Relaxed structures: Na2SiO3

One point defect at a time was put into Na2SiO3: O vacancy (4-fold site); Si vacancy. The perfect cell has 36 atoms. Its lattice was held, and the atoms relaxed.

Na2SiO3 (Cm), relaxed in r2SCAN (VASP):
{"group": "Cm", "cell": {"a": 6.056, "b": 10.504, "c": 4.793, "beta": 90.0}, "sites": [["Na", "4b", 0.162, 0.3345, 0.0297], ["Na", "4b", 0.338, 0.1653, 0.5291], ["O", "2a", 0.0864, 0, 0.6513], ["O", "2a", 0.4136, 0.5, 0.1513], ["O", "4b", 0.211, 0.3698, 0.5474], ["O", "4b", 0.289, 0.1301, 0.0474], ["Si", "2a", 0.1585, 0, 0.9903], ["Si", "2a", 0.3414, 0.5, 0.4903]]}

Na2SiO3 (started in Cm), relaxed in PBEsol (VASP) (doubtful: it relaxed to a cell whose proportions differ from the given one's by over 8%):
{"group": "Cmc2_1", "cell": {"a": 10.548, "b": 6.098, "c": 4.819}, "sites": [["Na", "8b", 0.1653, 0.1614, 0.4718], ["O", "4a", 0, 0.4138, 0.3477], ["O", "8b", 0.1304, 0.211, 0.9525], ["Si", "4a", 0, 0.3416, 0.0086]]}

A neutral O vacancy (4-fold site) in Na2SiO3 (Cm), 36-atom cell, relaxed in r2SCAN (VASP):
35
Lattice="-5.252 3.0281 -4.7929 5.252 3.0281 -4.7929 0 -6.0562 -4.7929" pbc="T T T"
O 0 0.517 -13.641
Si 0 0.979 -12.028
O 0 -0.473 -11.197
Si 0 -0.997 -9.593
Si 0 5.086 -9.614
Na -3.532 -0.93 -9.46
Na 3.532 -0.93 -9.46
O -1.375 -1.793 -9.363
O 1.375 -1.793 -9.363
Na -1.694 2.029 -9.429
Na 1.694 2.029 -9.429
O 0 0.401 -8.699
Na -1.809 -2.086 -7.074
Na 1.809 -2.086 -7.074
Na -3.54 1.021 -7.093
Na 3.54 1.021 -7.093
O -3.896 -1.234 -6.985
O 3.896 -1.234 -6.985
Si 0 0.844 -7.046
Na -1.729 3.969 -7.015
Na 1.729 3.969 -7.015
O -1.373 -4.32 -6.932
O 1.373 -4.32 -6.932
O -1.374 1.691 -6.906
O 1.374 1.691 -6.906
Si 0 -0.773 -5.068
O -1.354 -1.626 -4.796
O 1.354 -1.626 -4.796
Na -1.766 2.013 -4.628
Na 1.766 2.013 -4.628
O -3.893 1.264 -4.534
O 3.893 1.264 -4.534
O 0 0.57 -4.052
Si 0 0.958 -2.427
O 0 -0.532 -1.656

A neutral O vacancy (4-fold site) in Na2SiO3 (Cm), 36-atom cell, relaxed in PBEsol (VASP) (doubtful: it relaxed to a cell whose proportions differ from the given one's by over 8%):
35
Lattice="-5.274 3.0488 -4.8192 5.274 3.0488 -4.8192 0 -6.0975 -4.8192" pbc="T T T"
O 0 0.522 -13.712
Si 0 0.989 -12.091
O 0 -0.469 -11.253
Si 0 5.122 -9.657
Si 0 -1 -9.64
Na -3.545 -0.93 -9.523
Na 3.545 -0.93 -9.523
Na -1.699 2.054 -9.488
Na 1.699 2.054 -9.488
O -1.382 -1.804 -9.417
O 1.382 -1.804 -9.417
O 0 0.403 -8.737
Na -1.813 -2.1 -7.123
Na 1.813 -2.1 -7.123
Si 0 0.845 -7.074
Na -3.553 1.023 -7.133
Na 3.553 1.023 -7.133
Na -1.728 3.989 -7.054
Na 1.728 3.989 -7.054
O -1.382 -4.355 -6.97
O 1.382 -4.355 -6.97
O -3.91 -1.239 -7.025
O 3.91 -1.239 -7.025
O -1.382 1.697 -6.938
O 1.382 1.697 -6.938
Si 0 -0.778 -5.098
O -1.362 -1.636 -4.838
O 1.362 -1.636 -4.838
Na -1.769 2.03 -4.653
Na 1.769 2.03 -4.653
O -3.907 1.274 -4.55
O 3.907 1.274 -4.55
O 0 0.565 -4.068
Si 0 0.959 -2.432
O 0 -0.54 -1.658

A neutral Si vacancy in Na2SiO3 (Cm), 36-atom cell, spin-polarized, relaxed in r2SCAN (VASP):
35
Lattice="-5.252 3.0281 -4.7929 5.252 3.0281 -4.7929 0 -6.0562 -4.7929" pbc="T T T"
O -0.034 0.554 -13.614
Si -0.036 0.974 -11.989
O -0.054 -0.531 -11.292
Si -0.056 -0.955 -9.654
Si -0.05 5.137 -9.607
O -1.414 -1.77 -9.419
O 1.302 -1.769 -9.401
Na -3.521 -1.187 -9.441
Na 3.417 -1.195 -9.351
Na -1.732 2.101 -9.412
Na 1.53 2.141 -9.417
O -0.064 0.574 -8.994
Si -0.053 0.866 -7.288
Na -1.71 -2.042 -7.146
Na 1.586 -2.044 -7.089
O 1.333 1.709 -7.08
O -1.393 1.76 -7.06
Na -1.791 4.025 -7.052
O 3.851 -1.225 -6.958
Na 1.72 4.018 -7.022
O 1.325 -4.287 -6.863
O -3.915 -1.262 -6.911
Na -3.518 1.016 -6.895
Na 3.46 1.035 -6.874
O -1.404 -4.234 -6.726
O -0.079 -0.632 -6.716
Na -1.731 2.025 -4.753
Na 1.553 1.961 -4.697
O 1.317 -1.922 -4.454
O 0.092 -1.578 -4.453
O -3.928 1.324 -4.54
O 3.827 1.321 -4.548
O -0.172 0.684 -3.988
Si -0.074 1.022 -2.409
O -0.05 -0.496 -1.634

A neutral Si vacancy in Na2SiO3 (Cm), 36-atom cell, spin-polarized, relaxed in PBEsol (VASP) (doubtful: it relaxed to a cell whose proportions differ from the given one's by over 8%):
35
Lattice="-5.274 3.0488 -4.8192 5.274 3.0488 -4.8192 0 -6.0975 -4.8192" pbc="T T T"
O -0.029 0.553 -13.681
Si -0.033 0.977 -12.046
O -0.061 -0.538 -11.348
Si -0.06 -0.962 -9.7
Si -0.047 5.17 -9.655
O -1.427 -1.784 -9.467
Na -3.543 -1.186 -9.503
Na -1.74 2.12 -9.468
Na 1.543 2.148 -9.465
O 1.306 -1.782 -9.448
Na 3.428 -1.207 -9.403
O -0.067 0.579 -9.042
Si -0.052 0.875 -7.329
Na -1.712 -2.062 -7.185
Na 1.593 -2.06 -7.124
O 1.344 1.717 -7.118
O -1.4 1.772 -7.097
Na 1.729 4.044 -7.064
Na -1.804 4.052 -7.1
O 3.87 -1.231 -6.997
O 1.332 -4.313 -6.904
O -3.924 -1.28 -6.937
Na -3.531 1.007 -6.936
Na 3.485 1.04 -6.916
O -1.412 -4.262 -6.752
O -0.08 -0.639 -6.761
Na -1.733 2.038 -4.784
Na 1.55 1.977 -4.714
O -3.941 1.324 -4.564
O 3.84 1.331 -4.575
O 1.318 -1.927 -4.48
O 0.095 -1.547 -4.522
O -0.185 0.691 -4.004
Si -0.076 1.03 -2.416
O -0.045 -0.498 -1.638
